Tetragonal Tl2CdZnF6 from first principles

The starting structure is a calculated one from the Alexandria database (agm004927222).

Method
Our DFT code relaxed the cell in r2SCAN, with our DFT code's soft PAW datasets, plane waves to 500 eV, Gaussian smearing of 0.02 eV. That geometry also served for the hybrid DD-RSH-CAM+SOC (our DFT code). A copy was also relaxed with the hybrid HSE06 (VASP) and PBEsol (our DFT code).

Computing times, on virtual CPUs of a shared AMD EPYC server
Method | k-points | One run
r2SCAN (our DFT code) | 6×6×3 | 23 s on 1 CPU
PBEsol (our DFT code) | 6×6×3 | 13 s on 1 CPU
r2SCAN+SOC (our DFT code) | 6×6×3 | 51 s on 1 CPU
DD-RSH-CAM+SOC (our DFT code) | 3×3×2 | 2 min on 2 CPUs
HSE06 (VASP) | 4×4×2 | not given
One run is the wall time to compute the 10-atom cell from scratch, at fixed geometry with those k-points, plus any analysis of its bands, orbitals and charges, which differs between methods. One run of DD-RSH-CAM+SOC (our DFT code) leaves out the run for its permittivity. Semilocal runs correct the energies, forces and stresses of HSE06 (VASP) for a coarse k-mesh, and a single run's time leaves them out.

DD-RSH-CAM is a range-separated dielectric-dependent hybrid on PBE, with full exact exchange at short range and a share 1/ε∞ at long range. Its range is here the published mean, and isn't fitted. By the cell's electronic permittivity in r2SCAN, 1/ε∞ is 31.8%. The HSE06 k-mesh is coarse, which can put its gap about 0.05 eV off.

Structure
The crystal is tetragonal (P4/mmm). Its primitive cell in POSCAR format:
Tl2CdZnF6
1.0
-4.2996 0 0
0 -4.2996 0
0 0 8.4564
F Zn Cd Tl
6 1 1 2
Direct
0 0.5 0.5
0.5 0 0.5
0 0.5 0
0.5 0 0
0.5 0.5 0.2702
0.5 0.5 0.7298
0.5 0.5 0.5
0.5 0.5 0
0 0 0.2637
0 0 0.7363

Zn has 6 F at 1.94 to 2.15 Å; Cd has 6 F at 2.15 to 2.29 Å.

Properties
Property | r2SCAN | HSE06 | PBEsol | DD-RSH-CAM+SOC
Band gap (eV) | 4.24 | 5.13 | 3.53 | 6.43
Formation energy (eV/atom) | −2.295 | −2.165 | −2.016 | n/a
Volume per atom (Å³) | 15.63 | 16.19 | 15.55 | n/a
Bulk modulus (GPa) | n/a | n/a | 71 | n/a
Harmonic-mean electron mass (m_e) | 0.519 | 0.514 | 0.520 | n/a
Harmonic-mean hole mass (m_e) | n/a | 1.70 | n/a | n/a

In r2SCAN the gap is indirect; the valence edge is mainly F p and Cd d. SOGGA11 in the program VASP has no result, as it relaxes the parent to another structure.

Stability
At 0 K, r2SCAN finds no imaginary vibration at the zone centre, though PBEsol finds a vibration that is very soft or unstable.